Relaxed structures: W2PtPd3

Films of W2PtPd3 with (110) faces were cut to different thicknesses. Each has the bulk's composition, and bare surfaces. Indices refer to the conventional cell of the ordered crystal (Pmm2). The in-plane lattice was held at the bulk's, and all atoms relaxed.

W2PtPd3 (Pmm2), relaxed in r2SCAN:
{"group": "Pmm2", "cell": {"a": 2.761, "b": 3.94, "c": 8.225}, "sites": [["Pd", "1a", 0, 0, 0.3363], ["Pd", "1a", 0, 0, 0.6639], ["Pd", "1d", 0.5, 0.5, 0.8304], ["Pt", "1d", 0.5, 0.5, 0.1614], ["W", "1a", 0, 0, 0.9995], ["W", "1d", 0.5, 0.5, 0.4984]]}

The (110) surface of W2PtPd3 (Pmm2), 4.5 Å film, relaxed in r2SCAN:
12
Lattice="8.2245 0 0 0 4.8108 0 0 0 15.2505" pbc="T T F"
Pd 5.476 3.212 6.39
Pd 1.398 0.815 6.48
Pt 6.87 0.843 6.514
Pd 2.746 3.224 6.487
W 8.213 3.167 6.649
W 4.165 0.772 6.681
W 8.213 1.687 8.602
W 4.165 4.082 8.57
Pt 6.87 4.01 8.736
Pd 2.746 1.629 8.763
Pd 1.398 4.038 8.771
Pd 5.476 1.641 8.86

The (110) surface of W2PtPd3 (Pmm2), 4.5 Å film, relaxed in PBEsol:
12
Lattice="8.1841 0 0 0 4.7854 0 0 0 15.2505" pbc="T T F"
Pd 5.453 3.196 6.422
Pd 1.389 0.81 6.489
Pt 6.835 0.836 6.524
Pd 2.735 3.207 6.498
W 8.181 3.158 6.644
W 4.134 0.774 6.672
W 8.181 1.67 8.607
W 4.134 4.054 8.579
Pt 6.835 3.991 8.726
Pd 2.735 1.621 8.753
Pd 5.453 1.632 8.829
Pd 1.389 4.018 8.762

The (110) surface of W2PtPd3 (Pmm2), 6.8 Å film, relaxed in r2SCAN:
18
Lattice="8.2245 0 0 0 4.8108 0 0 0 17.501" pbc="T T F"
Pd 5.476 3.3 6.426
Pd 1.396 0.883 6.465
Pt 6.879 0.905 6.5
Pd 2.753 3.285 6.472
W 8.193 3.224 6.625
W 4.144 0.819 6.656
W 0.021 1.632 8.751
Pd 2.756 1.632 8.751
Pd 5.476 1.632 8.751
Pd 1.407 4.037 8.751
W 4.136 4.037 8.751
Pt 6.902 4.037 8.751
W 4.144 2.445 10.845
W 8.193 0.04 10.876
Pd 1.396 2.38 11.036
Pt 6.879 2.359 11.001
Pd 2.753 4.79 11.029
Pd 5.476 4.775 11.075

The (110) surface of W2PtPd3 (Pmm2), 6.8 Å film, relaxed in PBEsol:
18
Lattice="8.1841 0 0 0 4.7854 0 0 0 17.501" pbc="T T F"
Pd 1.386 0.875 6.486
Pt 6.843 0.892 6.517
Pd 2.742 3.264 6.492
Pd 5.451 3.275 6.454
W 4.118 0.815 6.646
W 8.162 3.209 6.622
W 0.022 1.623 8.751
Pd 2.752 1.623 8.751
Pd 5.44 1.623 8.751
Pd 1.392 4.016 8.751
W 4.115 4.016 8.751
Pt 6.87 4.016 8.751
W 8.162 0.038 10.879
W 4.118 2.431 10.855
Pd 1.386 2.371 11.015
Pt 6.843 2.355 10.984
Pd 2.742 4.768 11.009
Pd 5.451 4.757 11.047

The (110) surface of W2PtPd3 (Pmm2), 9.0 Å film, relaxed in r2SCAN:
24
Lattice="8.2245 0 0 0 4.8108 0 0 0 19.7516" pbc="T T F"
Pd 5.48 3.288 6.414
Pd 1.4 0.879 6.451
Pt 6.862 0.902 6.503
Pd 2.74 3.287 6.452
W 4.147 0.821 6.611
W 8.206 3.214 6.615
W 4.134 4.136 8.618
W 0.014 1.72 8.662
Pd 2.765 1.703 8.745
Pd 1.407 4.107 8.746
Pt 6.9 4.1 8.744
Pd 5.456 1.722 8.778
Pd 1.407 2.378 11.006
Pt 6.9 2.385 11.008
Pd 2.765 4.782 11.007
Pd 5.456 4.763 10.974
W 4.134 2.35 11.134
W 0.014 4.765 11.09
W 4.147 0.854 13.141
W 8.206 3.271 13.137
Pt 6.862 0.772 13.248
Pd 1.4 0.795 13.3
Pd 2.74 3.198 13.3
Pd 5.48 3.197 13.337

The (110) surface of W2PtPd3 (Pmm2), 9.0 Å film, relaxed in PBEsol:
24
Lattice="8.1841 0 0 0 4.7854 0 0 0 19.7516" pbc="T T F"
Pd 5.455 3.256 6.447
Pd 1.391 0.859 6.483
Pt 6.83 0.88 6.527
Pd 2.729 3.254 6.481
W 4.123 0.811 6.621
W 8.172 3.196 6.621
W 4.11 4.086 8.643
W 0.016 1.683 8.683
Pd 2.753 1.674 8.754
Pd 5.431 1.69 8.78
Pd 1.396 4.064 8.752
Pt 6.863 4.058 8.751
Pd 1.396 2.386 10.999
Pt 6.863 2.393 11
Pd 2.753 4.777 10.997
Pd 5.431 4.761 10.972
W 4.11 2.365 11.109
W 0.016 4.768 11.068
W 4.123 0.855 13.131
W 8.172 3.255 13.131
Pt 6.83 0.786 13.224
Pd 1.391 0.807 13.269
Pd 2.729 3.197 13.271
Pd 5.455 3.195 13.304
